Relaxed structures: Sn3Ge3Se5Te

Biaxial strain was applied to Sn3Ge3Se5Te in the (001) plane. Positive strain is tensile. Indices refer to the conventional cell of the ordered crystal (P4mm). The atoms and the rest of the lattice relaxed, so that the only stress is the imposed one.

Sn3Ge3Se5Te (P4mm), unstable to distortion according to a learned potential, relaxed in PBEsol (GPAW):
{"group": "P4mm", "cell": {"a": 4.116, "c": 17.594}, "sites": [["Ge", "1a", 0, 0, 0.3391], ["Ge", "1b", 0.5, 0.5, 0.1622], ["Ge", "1b", 0.5, 0.5, 0.4879], ["Se", "1a", 0, 0, 0.4973], ["Se", "1a", 0, 0, 0.8351], ["Se", "1b", 0.5, 0.5, 0.0122], ["Se", "1b", 0.5, 0.5, 0.3407], ["Se", "1b", 0.5, 0.5, 0.6655], ["Sn", "1a", 0, 0, 0.6581], ["Sn", "1a", 0, 0, 0.9981], ["Sn", "1b", 0.5, 0.5, 0.8259], ["Te", "1a", 0, 0, 0.1779]]}

Sn3Ge3Se5Te (P4mm), unstable to distortion according to a learned potential, relaxed in AM05 (VASP):
{"group": "P4mm", "cell": {"a": 4.128, "c": 17.691}, "sites": [["Ge", "1a", 0, 0, 0.3393], ["Ge", "1b", 0.5, 0.5, 0.1606], ["Ge", "1b", 0.5, 0.5, 0.4871], ["Se", "1a", 0, 0, 0.4974], ["Se", "1a", 0, 0, 0.8358], ["Se", "1b", 0.5, 0.5, 0.0122], ["Se", "1b", 0.5, 0.5, 0.3414], ["Se", "1b", 0.5, 0.5, 0.6667], ["Sn", "1a", 0, 0, 0.6578], ["Sn", "1a", 0, 0, 0.998], ["Sn", "1b", 0.5, 0.5, 0.8255], ["Te", "1a", 0, 0, 0.1781]]}

Sn3Ge3Se5Te (P4mm), unstable to distortion according to a learned potential, relaxed in SOGGA11 (VASP):
{"group": "P4mm", "cell": {"a": 4.078, "c": 17.308}, "sites": [["Ge", "1a", 0, 0, 0.3403], ["Ge", "1b", 0.5, 0.5, 0.1741], ["Ge", "1b", 0.5, 0.5, 0.4935], ["Se", "1a", 0, 0, 0.4949], ["Se", "1a", 0, 0, 0.83], ["Se", "1b", 0.5, 0.5, 0.0081], ["Se", "1b", 0.5, 0.5, 0.3353], ["Se", "1b", 0.5, 0.5, 0.6575], ["Sn", "1a", 0, 0, 0.6604], ["Sn", "1a", 0, 0, 0.9992], ["Sn", "1b", 0.5, 0.5, 0.8318], ["Te", "1a", 0, 0, 0.1749]]}

Sn3Ge3Se5Te (P4mm), -1.6% biaxial strain in the (001) plane, relaxed in HSE06 (VASP):
{"group": "P4mm", "cell": {"a": 4.103, "c": 18.001}, "sites": [["Ge", "1a", 0, 0, 0.3367], ["Ge", "1b", 0.5, 0.5, 0.1584], ["Ge", "1b", 0.5, 0.5, 0.4849], ["Se", "1a", 0, 0, 0.4974], ["Se", "1a", 0, 0, 0.8392], ["Se", "1b", 0.5, 0.5, 0.0146], ["Se", "1b", 0.5, 0.5, 0.3433], ["Se", "1b", 0.5, 0.5, 0.6703], ["Sn", "1a", 0, 0, 0.6541], ["Sn", "1a", 0, 0, 0.9969], ["Sn", "1b", 0.5, 0.5, 0.8249], ["Te", "1a", 0, 0, 0.1794]]}

Sn3Ge3Se5Te (P4mm), -1.6% biaxial strain in the (001) plane, relaxed in PBEsol (GPAW):
{"group": "P4mm", "cell": {"a": 4.05, "c": 17.629}, "sites": [["Ge", "1a", 0, 0, 0.3394], ["Ge", "1b", 0.5, 0.5, 0.1629], ["Ge", "1b", 0.5, 0.5, 0.4881], ["Se", "1a", 0, 0, 0.497], ["Se", "1a", 0, 0, 0.8346], ["Se", "1b", 0.5, 0.5, 0.0127], ["Se", "1b", 0.5, 0.5, 0.3405], ["Se", "1b", 0.5, 0.5, 0.6648], ["Sn", "1a", 0, 0, 0.658], ["Sn", "1a", 0, 0, 0.9981], ["Sn", "1b", 0.5, 0.5, 0.8256], ["Te", "1a", 0, 0, 0.1783]]}

Sn3Ge3Se5Te (P4mm), -1.6% biaxial strain in the (001) plane, relaxed in r2SCAN (VASP):
{"group": "P4mm", "cell": {"a": 4.109, "c": 18.078}, "sites": [["Ge", "1a", 0, 0, 0.3361], ["Ge", "1b", 0.5, 0.5, 0.158], ["Ge", "1b", 0.5, 0.5, 0.4847], ["Se", "1a", 0, 0, 0.4979], ["Se", "1a", 0, 0, 0.8402], ["Se", "1b", 0.5, 0.5, 0.0151], ["Se", "1b", 0.5, 0.5, 0.344], ["Se", "1b", 0.5, 0.5, 0.6705], ["Sn", "1a", 0, 0, 0.6529], ["Sn", "1a", 0, 0, 0.9965], ["Sn", "1b", 0.5, 0.5, 0.8241], ["Te", "1a", 0, 0, 0.1799]]}

Sn3Ge3Se5Te (P4mm), -1.6% biaxial strain in the (001) plane, relaxed in SOGGA11 (VASP):
{"group": "P4mm", "cell": {"a": 4.012, "c": 17.34}, "sites": [["Ge", "1a", 0, 0, 0.3401], ["Ge", "1b", 0.5, 0.5, 0.1744], ["Ge", "1b", 0.5, 0.5, 0.4933], ["Se", "1a", 0, 0, 0.4948], ["Se", "1a", 0, 0, 0.8296], ["Se", "1b", 0.5, 0.5, 0.009], ["Se", "1b", 0.5, 0.5, 0.3353], ["Se", "1b", 0.5, 0.5, 0.6574], ["Sn", "1a", 0, 0, 0.6602], ["Sn", "1a", 0, 0, 0.999], ["Sn", "1b", 0.5, 0.5, 0.8319], ["Te", "1a", 0, 0, 0.175]]}

Sn3Ge3Se5Te (P4mm), -0.8% biaxial strain in the (001) plane, relaxed in HSE06 (VASP):
{"group": "P4mm", "cell": {"a": 4.137, "c": 17.963}, "sites": [["Ge", "1a", 0, 0, 0.3366], ["Ge", "1b", 0.5, 0.5, 0.1585], ["Ge", "1b", 0.5, 0.5, 0.485], ["Se", "1a", 0, 0, 0.4978], ["Se", "1a", 0, 0, 0.8389], ["Se", "1b", 0.5, 0.5, 0.0145], ["Se", "1b", 0.5, 0.5, 0.3433], ["Se", "1b", 0.5, 0.5, 0.6702], ["Sn", "1a", 0, 0, 0.6545], ["Sn", "1a", 0, 0, 0.9966], ["Sn", "1b", 0.5, 0.5, 0.8248], ["Te", "1a", 0, 0, 0.1792]]}

Sn3Ge3Se5Te (P4mm), -0.8% biaxial strain in the (001) plane, relaxed in PBEsol (GPAW):
{"group": "P4mm", "cell": {"a": 4.083, "c": 17.61}, "sites": [["Ge", "1a", 0, 0, 0.3393], ["Ge", "1b", 0.5, 0.5, 0.1626], ["Ge", "1b", 0.5, 0.5, 0.488], ["Se", "1a", 0, 0, 0.4972], ["Se", "1a", 0, 0, 0.8349], ["Se", "1b", 0.5, 0.5, 0.0124], ["Se", "1b", 0.5, 0.5, 0.3405], ["Se", "1b", 0.5, 0.5, 0.6651], ["Sn", "1a", 0, 0, 0.658], ["Sn", "1a", 0, 0, 0.9981], ["Sn", "1b", 0.5, 0.5, 0.8257], ["Te", "1a", 0, 0, 0.1781]]}

Sn3Ge3Se5Te (P4mm), -0.8% biaxial strain in the (001) plane, relaxed in r2SCAN (VASP):
{"group": "P4mm", "cell": {"a": 4.143, "c": 18.047}, "sites": [["Ge", "1a", 0, 0, 0.3359], ["Ge", "1b", 0.5, 0.5, 0.1579], ["Ge", "1b", 0.5, 0.5, 0.4847], ["Se", "1a", 0, 0, 0.4983], ["Se", "1a", 0, 0, 0.84], ["Se", "1b", 0.5, 0.5, 0.0149], ["Se", "1b", 0.5, 0.5, 0.344], ["Se", "1b", 0.5, 0.5, 0.6706], ["Sn", "1a", 0, 0, 0.6534], ["Sn", "1a", 0, 0, 0.9963], ["Sn", "1b", 0.5, 0.5, 0.8242], ["Te", "1a", 0, 0, 0.1797]]}

Sn3Ge3Se5Te (P4mm), -0.8% biaxial strain in the (001) plane, relaxed in SOGGA11 (VASP):
{"group": "P4mm", "cell": {"a": 4.045, "c": 17.325}, "sites": [["Ge", "1a", 0, 0, 0.3403], ["Ge", "1b", 0.5, 0.5, 0.1742], ["Ge", "1b", 0.5, 0.5, 0.4934], ["Se", "1a", 0, 0, 0.4949], ["Se", "1a", 0, 0, 0.8299], ["Se", "1b", 0.5, 0.5, 0.0085], ["Se", "1b", 0.5, 0.5, 0.3353], ["Se", "1b", 0.5, 0.5, 0.6574], ["Sn", "1a", 0, 0, 0.6603], ["Sn", "1a", 0, 0, 0.9992], ["Sn", "1b", 0.5, 0.5, 0.8318], ["Te", "1a", 0, 0, 0.175]]}

Sn3Ge3Se5Te (P4mm), +0.8% biaxial strain in the (001) plane, relaxed in HSE06 (VASP):
{"group": "P4mm", "cell": {"a": 4.203, "c": 17.916}, "sites": [["Ge", "1a", 0, 0, 0.3362], ["Ge", "1b", 0.5, 0.5, 0.1583], ["Ge", "1b", 0.5, 0.5, 0.485], ["Se", "1a", 0, 0, 0.4986], ["Se", "1a", 0, 0, 0.8389], ["Se", "1b", 0.5, 0.5, 0.0145], ["Se", "1b", 0.5, 0.5, 0.3436], ["Se", "1b", 0.5, 0.5, 0.6703], ["Sn", "1a", 0, 0, 0.6549], ["Sn", "1a", 0, 0, 0.9961], ["Sn", "1b", 0.5, 0.5, 0.8245], ["Te", "1a", 0, 0, 0.179]]}

Sn3Ge3Se5Te (P4mm), +0.8% biaxial strain in the (001) plane, relaxed in PBEsol (GPAW):
{"group": "P4mm", "cell": {"a": 4.149, "c": 17.581}, "sites": [["Ge", "1a", 0, 0, 0.3391], ["Ge", "1b", 0.5, 0.5, 0.1619], ["Ge", "1b", 0.5, 0.5, 0.4878], ["Se", "1a", 0, 0, 0.4975], ["Se", "1a", 0, 0, 0.8353], ["Se", "1b", 0.5, 0.5, 0.012], ["Se", "1b", 0.5, 0.5, 0.3408], ["Se", "1b", 0.5, 0.5, 0.6659], ["Sn", "1a", 0, 0, 0.6582], ["Sn", "1a", 0, 0, 0.998], ["Sn", "1b", 0.5, 0.5, 0.8259], ["Te", "1a", 0, 0, 0.1777]]}

Sn3Ge3Se5Te (P4mm), +0.8% biaxial strain in the (001) plane, relaxed in r2SCAN (VASP):
{"group": "P4mm", "cell": {"a": 4.21, "c": 18.003}, "sites": [["Ge", "1a", 0, 0, 0.3353], ["Ge", "1b", 0.5, 0.5, 0.1577], ["Ge", "1b", 0.5, 0.5, 0.4845], ["Se", "1a", 0, 0, 0.4991], ["Se", "1a", 0, 0, 0.8401], ["Se", "1b", 0.5, 0.5, 0.0149], ["Se", "1b", 0.5, 0.5, 0.3442], ["Se", "1b", 0.5, 0.5, 0.671], ["Sn", "1a", 0, 0, 0.6538], ["Sn", "1a", 0, 0, 0.9958], ["Sn", "1b", 0.5, 0.5, 0.8241], ["Te", "1a", 0, 0, 0.1795]]}

Sn3Ge3Se5Te (P4mm), +0.8% biaxial strain in the (001) plane, relaxed in SOGGA11 (VASP):
{"group": "P4mm", "cell": {"a": 4.11, "c": 17.293}, "sites": [["Ge", "1a", 0, 0, 0.3404], ["Ge", "1b", 0.5, 0.5, 0.174], ["Ge", "1b", 0.5, 0.5, 0.4937], ["Se", "1a", 0, 0, 0.4949], ["Se", "1a", 0, 0, 0.8301], ["Se", "1b", 0.5, 0.5, 0.0076], ["Se", "1b", 0.5, 0.5, 0.3353], ["Se", "1b", 0.5, 0.5, 0.6575], ["Sn", "1a", 0, 0, 0.6605], ["Sn", "1a", 0, 0, 0.9994], ["Sn", "1b", 0.5, 0.5, 0.8318], ["Te", "1a", 0, 0, 0.1749]]}

Sn3Ge3Se5Te (P4mm), +1.6% biaxial strain in the (001) plane, relaxed in HSE06 (VASP):
{"group": "P4mm", "cell": {"a": 4.237, "c": 17.9}, "sites": [["Ge", "1a", 0, 0, 0.336], ["Ge", "1b", 0.5, 0.5, 0.1582], ["Ge", "1b", 0.5, 0.5, 0.4849], ["Se", "1a", 0, 0, 0.499], ["Se", "1a", 0, 0, 0.8391], ["Se", "1b", 0.5, 0.5, 0.0145], ["Se", "1b", 0.5, 0.5, 0.3438], ["Se", "1b", 0.5, 0.5, 0.6705], ["Sn", "1a", 0, 0, 0.6549], ["Sn", "1a", 0, 0, 0.9958], ["Sn", "1b", 0.5, 0.5, 0.8244], ["Te", "1a", 0, 0, 0.179]]}

Sn3Ge3Se5Te (P4mm), +1.6% biaxial strain in the (001) plane, relaxed in PBEsol (GPAW):
{"group": "P4mm", "cell": {"a": 4.182, "c": 17.571}, "sites": [["Ge", "1a", 0, 0, 0.339], ["Ge", "1b", 0.5, 0.5, 0.1615], ["Ge", "1b", 0.5, 0.5, 0.4876], ["Se", "1a", 0, 0, 0.4977], ["Se", "1a", 0, 0, 0.8354], ["Se", "1b", 0.5, 0.5, 0.0119], ["Se", "1b", 0.5, 0.5, 0.341], ["Se", "1b", 0.5, 0.5, 0.6662], ["Sn", "1a", 0, 0, 0.6583], ["Sn", "1a", 0, 0, 0.9979], ["Sn", "1b", 0.5, 0.5, 0.8259], ["Te", "1a", 0, 0, 0.1777]]}

Sn3Ge3Se5Te (P4mm), +1.6% biaxial strain in the (001) plane, relaxed in r2SCAN (VASP):
{"group": "P4mm", "cell": {"a": 4.243, "c": 17.983}, "sites": [["Ge", "1a", 0, 0, 0.3351], ["Ge", "1b", 0.5, 0.5, 0.1575], ["Ge", "1b", 0.5, 0.5, 0.4845], ["Se", "1a", 0, 0, 0.4995], ["Se", "1a", 0, 0, 0.8401], ["Se", "1b", 0.5, 0.5, 0.0149], ["Se", "1b", 0.5, 0.5, 0.3443], ["Se", "1b", 0.5, 0.5, 0.6711], ["Sn", "1a", 0, 0, 0.654], ["Sn", "1a", 0, 0, 0.9955], ["Sn", "1b", 0.5, 0.5, 0.824], ["Te", "1a", 0, 0, 0.1794]]}

Sn3Ge3Se5Te (P4mm), +1.6% biaxial strain in the (001) plane, relaxed in AM05 (VASP):
{"group": "P4mm", "cell": {"a": 4.194, "c": 17.667}, "sites": [["Ge", "1a", 0, 0, 0.3392], ["Ge", "1b", 0.5, 0.5, 0.16], ["Ge", "1b", 0.5, 0.5, 0.4869], ["Se", "1a", 0, 0, 0.4978], ["Se", "1a", 0, 0, 0.836], ["Se", "1b", 0.5, 0.5, 0.012], ["Se", "1b", 0.5, 0.5, 0.3417], ["Se", "1b", 0.5, 0.5, 0.6673], ["Sn", "1a", 0, 0, 0.6581], ["Sn", "1a", 0, 0, 0.9978], ["Sn", "1b", 0.5, 0.5, 0.8255], ["Te", "1a", 0, 0, 0.1779]]}

Sn3Ge3Se5Te (P4mm), +1.6% biaxial strain in the (001) plane, relaxed in SOGGA11 (VASP):
{"group": "P4mm", "cell": {"a": 4.143, "c": 17.283}, "sites": [["Ge", "1a", 0, 0, 0.3405], ["Ge", "1b", 0.5, 0.5, 0.1739], ["Ge", "1b", 0.5, 0.5, 0.4937], ["Se", "1a", 0, 0, 0.4949], ["Se", "1a", 0, 0, 0.8302], ["Se", "1b", 0.5, 0.5, 0.0073], ["Se", "1b", 0.5, 0.5, 0.335], ["Se", "1b", 0.5, 0.5, 0.6575], ["Sn", "1a", 0, 0, 0.6605], ["Sn", "1a", 0, 0, 0.9995], ["Sn", "1b", 0.5, 0.5, 0.8319], ["Te", "1a", 0, 0, 0.175]]}

Sn3Ge3Se5Te (P4mm), +1.6% biaxial strain in the (001) plane, other dimensions held, relaxed in HSE06 (VASP):
{"group": "P4mm", "cell": {"a": 4.237, "c": 17.937}, "sites": [["Ge", "1a", 0, 0, 0.3359], ["Ge", "1b", 0.5, 0.5, 0.1581], ["Ge", "1b", 0.5, 0.5, 0.4849], ["Se", "1a", 0, 0, 0.4989], ["Se", "1a", 0, 0, 0.8393], ["Se", "1b", 0.5, 0.5, 0.0147], ["Se", "1b", 0.5, 0.5, 0.3439], ["Se", "1b", 0.5, 0.5, 0.6706], ["Sn", "1a", 0, 0, 0.6546], ["Sn", "1a", 0, 0, 0.9957], ["Sn", "1b", 0.5, 0.5, 0.8243], ["Te", "1a", 0, 0, 0.1791]]}

Sn3Ge3Se5Te (P4mm), +1.6% biaxial strain in the (001) plane, other dimensions held, relaxed in PBEsol (GPAW):
{"group": "P4mm", "cell": {"a": 4.182, "c": 17.596}, "sites": [["Ge", "1a", 0, 0, 0.3389], ["Ge", "1b", 0.5, 0.5, 0.1613], ["Ge", "1b", 0.5, 0.5, 0.4875], ["Se", "1a", 0, 0, 0.4977], ["Se", "1a", 0, 0, 0.8356], ["Se", "1b", 0.5, 0.5, 0.0121], ["Se", "1b", 0.5, 0.5, 0.3411], ["Se", "1b", 0.5, 0.5, 0.6664], ["Sn", "1a", 0, 0, 0.6581], ["Sn", "1a", 0, 0, 0.9978], ["Sn", "1b", 0.5, 0.5, 0.8258], ["Te", "1a", 0, 0, 0.1778]]}

Sn3Ge3Se5Te (P4mm), +1.6% biaxial strain in the (001) plane, other dimensions held, relaxed in r2SCAN (VASP):
{"group": "P4mm", "cell": {"a": 4.243, "c": 18.021}, "sites": [["Ge", "1a", 0, 0, 0.335], ["Ge", "1b", 0.5, 0.5, 0.1574], ["Ge", "1b", 0.5, 0.5, 0.4843], ["Se", "1a", 0, 0, 0.4995], ["Se", "1a", 0, 0, 0.8403], ["Se", "1b", 0.5, 0.5, 0.0151], ["Se", "1b", 0.5, 0.5, 0.3444], ["Se", "1b", 0.5, 0.5, 0.6712], ["Sn", "1a", 0, 0, 0.6537], ["Sn", "1a", 0, 0, 0.9955], ["Sn", "1b", 0.5, 0.5, 0.8239], ["Te", "1a", 0, 0, 0.1796]]}

Sn3Ge3Se5Te (P4mm), +1.6% biaxial strain in the (001) plane, other dimensions held, relaxed in SOGGA11 (VASP):
{"group": "P4mm", "cell": {"a": 4.143, "c": 17.307}, "sites": [["Ge", "1a", 0, 0, 0.3405], ["Ge", "1b", 0.5, 0.5, 0.1737], ["Ge", "1b", 0.5, 0.5, 0.4938], ["Se", "1a", 0, 0, 0.4949], ["Se", "1a", 0, 0, 0.8302], ["Se", "1b", 0.5, 0.5, 0.0074], ["Se", "1b", 0.5, 0.5, 0.3353], ["Se", "1b", 0.5, 0.5, 0.6577], ["Sn", "1a", 0, 0, 0.6605], ["Sn", "1a", 0, 0, 0.9994], ["Sn", "1b", 0.5, 0.5, 0.8318], ["Te", "1a", 0, 0, 0.1749]]}
